Mg2BeP2 (P3m1)

Mg2BeP2 was derived from Mg2ZnP2 (P3m1) by replacing Zn by Be.

r2SCAN: meta-GGA DFT (VASP), gave the structure
HSE06: hybrid DFT (Quantum ESPRESSO), at the r2SCAN geometry
PBEsol: plane-wave DFT (Quantum ESPRESSO), relaxed for itself

Computing times, on virtual CPUs of a shared Intel Xeon server
Method | k-points | One run
r2SCAN (VASP) | 8×8×4 | not given
PBEsol (Quantum ESPRESSO) | 8×8×4 | 78 s on 1 CPU
GLLB-SC (GPAW) | 8×8×4 | not given
TASK (GPAW) | 8×8×4 | not given
MN15 (VASP) | 4×4×2 | not given
HSE06 (Quantum ESPRESSO) | 4×4×2 | 3.3 min on 2 CPUs
One run is the wall time to compute the 5-atom cell from scratch, at fixed geometry with those k-points, plus any analysis of its bands, orbitals and charges, which differs between methods.

An atom moved by 0.8 Å as the cell relaxed, so its bonds may not be those that it was built with. A machine-learned potential finds that this structure, once disturbed, distorts and gains at least 10 meV per atom. The formation energy's elemental references include orthorhombic P. A review of the runs doubts the band gap and harmonic-mean electron mass from PBEsol (Quantum ESPRESSO), as this method may have relaxed the cell to another structure than the given one.

The crystal is trigonal (P3m1). Its primitive cell in POSCAR format:
Mg2BeP2
1.0
3.8141 0 0
-1.9071 3.3031 0
0 0 7.0434
Mg P Be
2 2 1
Direct
0 0 0.0119
0.3333 0.6667 0.3575
0 0 0.6458
0.6667 0.3333 0.1786
0.6667 0.3333 0.6355

Property | Method and value
Band gap (eV) | r2SCAN gives 1.15, HSE06 gives 1.50, PBEsol gives 1.01
Formation energy (eV/atom) | r2SCAN gives −0.603, PBEsol gives −0.486
Volume per atom (Å³) | r2SCAN gives 17.75, PBEsol gives 17.46
Mean static permittivity | PBEsol gives 18.2
Bulk modulus (GPa) | PBEsol gives 68
Harmonic-mean electron mass (m_e) | r2SCAN gives 0.715, PBEsol gives 0.426

In r2SCAN the gap is indirect; the valence edge is mainly P p. MN15 typically makes a semiconductor's gap 1.1 eV too wide. The hybrid MN15 in the program VASP disagrees on the band gap, giving 3.02 eV. GLLB-SC in the program GPAW disagrees on the band gap, giving 1.98 eV.

At 0 K, PBEsol finds no imaginary vibration at the zone centre, though the machine-learned potential PET-OMAD-S finds it unstable, with imaginary vibration in a supercell of 40 atoms (down to 142i cm⁻¹).